Relaxed structures: W3SnS7Se

In W3SnS7Se, every W atom was replaced by Nb or Mo. Each began in the structure of W3SnS7Se, and the atoms and the lattice relaxed within its symmetry.

W3SnS7Se (P3m1), relaxed in r2SCAN+D3(BJ) (our DFT code):
{"group": "P3m1", "cell": {"a": 3.283, "c": 24.835}, "sites": [["S", "1a", 0, 0, 0.3096], ["S", "1a", 0, 0, 0.4419], ["S", "1a", 0, 0, 0.8098], ["S", "1b", "1/3", "2/3", 0.065], ["S", "1b", "1/3", "2/3", 0.1877], ["S", "1b", "1/3", "2/3", 0.5637], ["S", "1b", "1/3", "2/3", 0.6864], ["Se", "1a", 0, 0, 0.9382], ["Sn", "1b", "1/3", "2/3", 0.3758], ["W", "1a", 0, 0, 0.1264], ["W", "1a", 0, 0, 0.625], ["W", "1b", "1/3", "2/3", 0.8705]]}

W3SnS7Se (P3m1), relaxed in LDA (VASP):
{"group": "P3m1", "cell": {"a": 3.247, "c": 24.174}, "sites": [["S", "1a", 0, 0, 0.3069], ["S", "1a", 0, 0, 0.4446], ["S", "1a", 0, 0, 0.808], ["S", "1b", "1/3", "2/3", 0.0644], ["S", "1b", "1/3", "2/3", 0.1905], ["S", "1b", "1/3", "2/3", 0.5609], ["S", "1b", "1/3", "2/3", 0.687], ["Se", "1a", 0, 0, 0.9401], ["Sn", "1b", "1/3", "2/3", 0.3758], ["W", "1a", 0, 0, 0.1274], ["W", "1a", 0, 0, 0.6239], ["W", "1b", "1/3", "2/3", 0.8704]]}

W3SnS7Se (P3m1), relaxed in BEEF-vdW (VASP):
{"group": "P3m1", "cell": {"a": 3.315, "c": 26.659}, "sites": [["S", "1a", 0, 0, 0.3134], ["S", "1a", 0, 0, 0.438], ["S", "1a", 0, 0, 0.8135], ["S", "1b", "1/3", "2/3", 0.0683], ["S", "1b", "1/3", "2/3", 0.1834], ["S", "1b", "1/3", "2/3", 0.5682], ["S", "1b", "1/3", "2/3", 0.6832], ["Se", "1a", 0, 0, 0.9343], ["Sn", "1b", "1/3", "2/3", 0.3758], ["W", "1a", 0, 0, 0.1258], ["W", "1a", 0, 0, 0.6257], ["W", "1b", "1/3", "2/3", 0.8705]]}

W3SnS7Se (P3m1), relaxed in vdW-DF-cx (SIESTA):
{"group": "P3m1", "cell": {"a": 3.285, "c": 24.516}, "sites": [["S", "1a", 0, 0, 0.3066], ["S", "1a", 0, 0, 0.4453], ["S", "1a", 0, 0, 0.8076], ["S", "1b", "1/3", "2/3", 0.0634], ["S", "1b", "1/3", "2/3", 0.1892], ["S", "1b", "1/3", "2/3", 0.5624], ["S", "1b", "1/3", "2/3", 0.6882], ["Se", "1a", 0, 0, 0.9399], ["Sn", "1b", "1/3", "2/3", 0.376], ["W", "1a", 0, 0, 0.1263], ["W", "1a", 0, 0, 0.6253], ["W", "1b", "1/3", "2/3", 0.8698]]}

Nb3SnS7Se (P3m1), unstable to distortion according to a learned potential, relaxed in rVV10 (our DFT code):
{"group": "P3m1", "cell": {"a": 3.459, "c": 24.557}, "sites": [["Nb", "1a", 0, 0, 0.1279], ["Nb", "1a", 0, 0, 0.6245], ["Nb", "1b", "1/3", "2/3", 0.8682], ["S", "1a", 0, 0, 0.3085], ["S", "1a", 0, 0, 0.4439], ["S", "1a", 0, 0, 0.807], ["S", "1b", "1/3", "2/3", 0.0646], ["S", "1b", "1/3", "2/3", 0.1907], ["S", "1b", "1/3", "2/3", 0.5615], ["S", "1b", "1/3", "2/3", 0.6875], ["Se", "1a", 0, 0, 0.9395], ["Sn", "1b", "1/3", "2/3", 0.3762]]}

Nb3SnS7Se (P3m1), unstable to distortion according to a learned potential, relaxed in LDA (VASP):
{"group": "P3m1", "cell": {"a": 3.371, "c": 23.559}, "sites": [["Nb", "1a", 0, 0, 0.1292], ["Nb", "1a", 0, 0, 0.6232], ["Nb", "1b", "1/3", "2/3", 0.8686], ["S", "1a", 0, 0, 0.3062], ["S", "1a", 0, 0, 0.4459], ["S", "1a", 0, 0, 0.8051], ["S", "1b", "1/3", "2/3", 0.064], ["S", "1b", "1/3", "2/3", 0.1939], ["S", "1b", "1/3", "2/3", 0.5583], ["S", "1b", "1/3", "2/3", 0.6881], ["Se", "1a", 0, 0, 0.9415], ["Sn", "1b", "1/3", "2/3", 0.376]]}

Nb3SnS7Se (P3m1), unstable to distortion according to a learned potential, relaxed in BEEF-vdW (VASP):
{"group": "P3m1", "cell": {"a": 3.438, "c": 26.297}, "sites": [["Nb", "1a", 0, 0, 0.1262], ["Nb", "1a", 0, 0, 0.6259], ["Nb", "1b", "1/3", "2/3", 0.869], ["S", "1a", 0, 0, 0.3135], ["S", "1a", 0, 0, 0.4384], ["S", "1a", 0, 0, 0.8121], ["S", "1b", "1/3", "2/3", 0.0676], ["S", "1b", "1/3", "2/3", 0.1845], ["S", "1b", "1/3", "2/3", 0.5675], ["S", "1b", "1/3", "2/3", 0.6844], ["Se", "1a", 0, 0, 0.935], ["Sn", "1b", "1/3", "2/3", 0.3759]]}

Mo3SnS7Se (P3m1), relaxed in rVV10 (our DFT code):
{"group": "P3m1", "cell": {"a": 3.344, "c": 24.746}, "sites": [["Mo", "1a", 0, 0, 0.1267], ["Mo", "1a", 0, 0, 0.6248], ["Mo", "1b", "1/3", "2/3", 0.8701], ["S", "1a", 0, 0, 0.3081], ["S", "1a", 0, 0, 0.4435], ["S", "1a", 0, 0, 0.8088], ["S", "1b", "1/3", "2/3", 0.0646], ["S", "1b", "1/3", "2/3", 0.1889], ["S", "1b", "1/3", "2/3", 0.5627], ["S", "1b", "1/3", "2/3", 0.6869], ["Se", "1a", 0, 0, 0.939], ["Sn", "1b", "1/3", "2/3", 0.3759]]}

Mo3SnS7Se (P3m1), relaxed in LDA (VASP):
{"group": "P3m1", "cell": {"a": 3.249, "c": 23.956}, "sites": [["Mo", "1a", 0, 0, 0.1276], ["Mo", "1a", 0, 0, 0.6238], ["Mo", "1b", "1/3", "2/3", 0.8704], ["S", "1a", 0, 0, 0.3063], ["S", "1a", 0, 0, 0.4452], ["S", "1a", 0, 0, 0.8079], ["S", "1b", "1/3", "2/3", 0.0645], ["S", "1b", "1/3", "2/3", 0.1909], ["S", "1b", "1/3", "2/3", 0.5605], ["S", "1b", "1/3", "2/3", 0.6869], ["Se", "1a", 0, 0, 0.9402], ["Sn", "1b", "1/3", "2/3", 0.3758]]}

Mo3SnS7Se (P3m1), relaxed in BEEF-vdW (VASP):
{"group": "P3m1", "cell": {"a": 3.322, "c": 26.514}, "sites": [["Mo", "1a", 0, 0, 0.126], ["Mo", "1a", 0, 0, 0.6254], ["Mo", "1b", "1/3", "2/3", 0.8707], ["S", "1a", 0, 0, 0.313], ["S", "1a", 0, 0, 0.4382], ["S", "1a", 0, 0, 0.8137], ["S", "1b", "1/3", "2/3", 0.0684], ["S", "1b", "1/3", "2/3", 0.1835], ["S", "1b", "1/3", "2/3", 0.5679], ["S", "1b", "1/3", "2/3", 0.683], ["Se", "1a", 0, 0, 0.9345], ["Sn", "1b", "1/3", "2/3", 0.3757]]}

Mo3SnS7Se (P3m1), relaxed in vdW-DF-cx (SIESTA):
{"group": "P3m1", "cell": {"a": 3.288, "c": 24.447}, "sites": [["Mo", "1a", 0, 0, 0.1268], ["Mo", "1a", 0, 0, 0.6248], ["Mo", "1b", "1/3", "2/3", 0.8699], ["S", "1a", 0, 0, 0.3065], ["S", "1a", 0, 0, 0.4453], ["S", "1a", 0, 0, 0.8078], ["S", "1b", "1/3", "2/3", 0.0641], ["S", "1b", "1/3", "2/3", 0.1896], ["S", "1b", "1/3", "2/3", 0.5621], ["S", "1b", "1/3", "2/3", 0.6876], ["Se", "1a", 0, 0, 0.9397], ["Sn", "1b", "1/3", "2/3", 0.3759]]}
